Relaxed structures: ZrNiGe2

Biaxial strain was applied to ZrNiGe2 in the (010) plane. Positive strain is tensile. Indices refer to the conventional cell of the ordered crystal (Pmn21). The atoms and the rest of the lattice relaxed, so that the only stress is the imposed one.

ZrNiGe2 (Pmn21), relaxed in rSCAN (GPAW):
{"group": "Pmn2_1", "cell": {"a": 3.894, "b": 6.081, "c": 5.485}, "sites": [["Ge", "2a", 0, 0.4157, 0.1336], ["Ge", "2a", 0, 0.8268, 0.334], ["Ni", "2a", 0, 0.3612, 0.6921], ["Zr", "2a", 0, 0.857, 0.8403]]}

ZrNiGe2 (Pmn21), relaxed in LDA (CP2K):
{"group": "Pmn2_1", "cell": {"a": 3.845, "b": 5.934, "c": 5.389}, "sites": [["Ge", "2a", 0, 0.4094, 0.1326], ["Ge", "2a", 0, 0.8221, 0.34], ["Ni", "2a", 0, 0.3618, 0.6811], ["Zr", "2a", 0, 0.8609, 0.8462]]}

ZrNiGe2 (Pmn21), -2% biaxial strain in the (010) plane, relaxed in PBEsol (GPAW):
{"group": "Pmn2_1", "cell": {"a": 3.827, "b": 6.092, "c": 5.32}, "sites": [["Ge", "2a", 0, 0.4044, 0.1362], ["Ge", "2a", 0, 0.8168, 0.3436], ["Ni", "2a", 0, 0.3641, 0.6713], ["Zr", "2a", 0, 0.8669, 0.8489]]}

ZrNiGe2 (Pmn21), -1% biaxial strain in the (010) plane, relaxed in PBEsol (GPAW):
{"group": "Pmn2_1", "cell": {"a": 3.866, "b": 6.02, "c": 5.375}, "sites": [["Ge", "2a", 0, 0.4047, 0.1338], ["Ge", "2a", 0, 0.8179, 0.3431], ["Ni", "2a", 0, 0.3638, 0.6744], ["Zr", "2a", 0, 0.8652, 0.8488]]}

ZrNiGe2 (Pmn21), +1% biaxial strain in the (010) plane, relaxed in PBEsol (GPAW):
{"group": "Pmn2_1", "cell": {"a": 3.944, "b": 5.893, "c": 5.483}, "sites": [["Ge", "2a", 0, 0.4041, 0.1296], ["Ge", "2a", 0, 0.8192, 0.342], ["Ni", "2a", 0, 0.364, 0.6799], ["Zr", "2a", 0, 0.863, 0.8484]]}

ZrNiGe2 (Pmn21), +2% biaxial strain in the (010) plane, relaxed in PBEsol (GPAW):
{"group": "Pmn2_1", "cell": {"a": 3.983, "b": 5.831, "c": 5.537}, "sites": [["Ge", "2a", 0, 0.4028, 0.1276], ["Ge", "2a", 0, 0.8192, 0.3417], ["Ni", "2a", 0, 0.3646, 0.6821], ["Zr", "2a", 0, 0.8626, 0.8485]]}

ZrNiGe2 (Pmn21), +2% biaxial strain in the (010) plane, relaxed in rSCAN (GPAW):
{"group": "Pmn2_1", "cell": {"a": 3.972, "b": 5.965, "c": 5.594}, "sites": [["Ge", "2a", 0, 0.415, 0.1312], ["Ge", "2a", 0, 0.8277, 0.3315], ["Ni", "2a", 0, 0.3619, 0.6986], ["Zr", "2a", 0, 0.8566, 0.8387]]}

ZrNiGe2 (Pmn21), +2% biaxial strain in the (010) plane, relaxed in LDA (CP2K):
{"group": "Pmn2_1", "cell": {"a": 3.921, "b": 5.815, "c": 5.497}, "sites": [["Ge", "2a", 0, 0.4083, 0.1292], ["Ge", "2a", 0, 0.823, 0.3387], ["Ni", "2a", 0, 0.3622, 0.6863], ["Zr", "2a", 0, 0.8596, 0.8458]]}

ZrNiGe2 (Pmn21), +2% biaxial strain in the (010) plane, other dimensions held, relaxed in PBEsol (GPAW):
{"group": "Pmn2_1", "cell": {"a": 3.983, "b": 5.955, "c": 5.537}, "sites": [["Ge", "2a", 0, 0.4096, 0.13], ["Ge", "2a", 0, 0.824, 0.3388], ["Ni", "2a", 0, 0.3611, 0.6861], ["Zr", "2a", 0, 0.8591, 0.8451]]}
